Computed properties of Sc8Pt4Cu2ZnCd (P2/m)

This crystal was modelled from Sc4Pt2CuZn (R-3m) by replacing 50% of the Zn by Cd in an ordered pattern.

r2SCAN: meta-GGA DFT (our DFT code), gave the structure
HSE06: hybrid DFT (our DFT code), relaxed for itself
PBEsol: plane-wave DFT (our DFT code), relaxed for itself
HISS+SOC: hybrid DFT (our DFT code), at the r2SCAN geometry

Computing times, on virtual CPUs of a shared AMD EPYC server
Method | k-points | One run
r2SCAN (our DFT code) | 7×4×4 | 70 s on 2 CPUs
r2SCAN (VASP) | 7×4×4 | not given
PBEsol (our DFT code) | 7×4×4 | 83 s on 1 CPU
r2SCAN+SOC (our DFT code) | 7×4×4 | 86 s on 6 CPUs
HISS+SOC (our DFT code) | 7×4×4 | 6 min on 16 CPUs
HSE06 (our DFT code) | 7×4×4 | 71 s on 8 CPUs
One run is the wall time to compute the 16-atom cell from scratch, at fixed geometry with those k-points, plus any analysis of its bands, orbitals and charges, which differs between methods.

HSE06 tends to make a metal's bands too wide and its moments too large, so a GGA is often nearer to measurement. HISS+SOC tends to make a metal's bands too wide and its moments too large, so a GGA is often nearer to measurement. HISS is a doubly range-separated hybrid on PBE, with exact exchange only at middle range. The density of states is a broadened average over interpolated bands, and can be 20% or more from the value at the Fermi level itself. The k-mesh alone can make changes of about 3% in the density of states, so its trend here is hardly resolved.

The crystal is monoclinic, P2/m (No. 10), with a = 8.072 Å, b = 4.670 Å, c = 8.083 Å, β = 109.3°. Its sites are Sc 2m (0.363, 0, 0.127), 2n (0.365, 1/2, 0.616), 2n (0.112, 1/2, 0.869), 2m (0.118, 0, 0.375); Cu 1a (0, 0, 0), 1f (0, 1/2, 1/2); Cd 1e (1/2, 1/2, 0); Zn 1g (1/2, 0, 1/2); Pt 2m (0.744, 0, 0.248), 2n (0.256, 1/2, 0.251).

At 0 K, PBEsol finds no imaginary vibration at the zone centre.

Property | Method and value
Formation energy (eV/atom) | r2SCAN gives −0.859, HSE06 gives −0.898, PBEsol gives −0.786
Volume per atom (Å³) | r2SCAN gives 17.97, HSE06 gives 18.13, PBEsol gives 17.55
Bulk modulus (GPa) | PBEsol gives 121
Density of states within 0.4 eV of E_F (states/eV per atom) | r2SCAN gives 0.58, HSE06 gives 0.47, PBEsol gives 0.66, HISS+SOC gives 0.42
Shear modulus (GPa) | PBEsol gives 43
Debye temperature from elasticity (K) | PBEsol gives 287

It has no band gap in r2SCAN. It has none in HISS+SOC or HSE06 either.